CaRu4Sn6 (I-42m)

The starting structure is a calculated one from the Open Quantum Materials Database.

Method
Structure relaxed by r2SCAN in our DFT code. Also run on that structure: the hybrid HSE06 (our DFT code). Relaxed separately: PBEsol (our DFT code).

Computing times, on virtual CPUs of a shared AMD EPYC server
Method | k-points | One run
r2SCAN (our DFT code) | 6×6×6 | 2.7 min on 1 CPU
r2SCAN (VASP) | 6×6×6 | not given
PBEsol (our DFT code) | 6×6×6 | 73 s on 1 CPU
rMS-RPBEl (VASP) | 6×6×6 | not given
r2SCAN+SOC (our DFT code) | 6×6×6 | 3.2 min on 2 CPUs
HSE06 (our DFT code) | 6×6×6 | 5 min on 8 CPUs
One run is the wall time to compute the 11-atom cell from scratch, at fixed geometry with those k-points, plus any analysis of its bands, orbitals and charges, which differs between methods.

HSE06 tends to make a metal's bands too wide and its moments too large, so a GGA is often nearer to measurement. The density of states is a broadened average over interpolated bands, and can be 20% or more from the value at the Fermi level itself.

Structure
The crystal is tetragonal (I-42m). Its primitive cell in JSON:
{"lattice_angstrom": [[3.4433, 3.4433, 4.9219], [-3.4433, -3.4433, 4.9219], [3.4433, -3.4433, -4.9219]], "species": ["Ca", "Ru", "Ru", "Ru", "Ru", "Sn", "Sn", "Sn", "Sn", "Sn", "Sn"], "fractional": [[0.0, 0.0, 0.0], [0.5855, 0.5855, 0.3331], [0.4145, 0.7476, 0.0], [0.2524, 0.2524, 0.6669], [0.7476, 0.4145, 0.0], [0.5, 0.0, 0.5], [0.0, 0.5, 0.5], [0.8863, 0.8863, 0.3574], [0.1137, 0.4711, 0.0], [0.5289, 0.5289, 0.6426], [0.4711, 0.1137, 0.0]]}

Stability
At 0 K, PBEsol finds no imaginary vibration at the zone centre.

Properties
Property | Method and value
Formation energy (eV/atom) | r2SCAN gives −0.268, PBEsol gives −0.286
Volume per atom (Å³) | r2SCAN gives 21.22, PBEsol gives 20.88
Bulk modulus (GPa) | PBEsol gives 123
Density of states within 0.4 eV of E_F (states/eV per atom) | r2SCAN gives 0.64, HSE06 gives 0.43, PBEsol gives 0.70
Shear modulus (GPa) | PBEsol gives 56
Debye temperature from elasticity (K) | PBEsol gives 312

It has no band gap in r2SCAN. It has none in HSE06 either.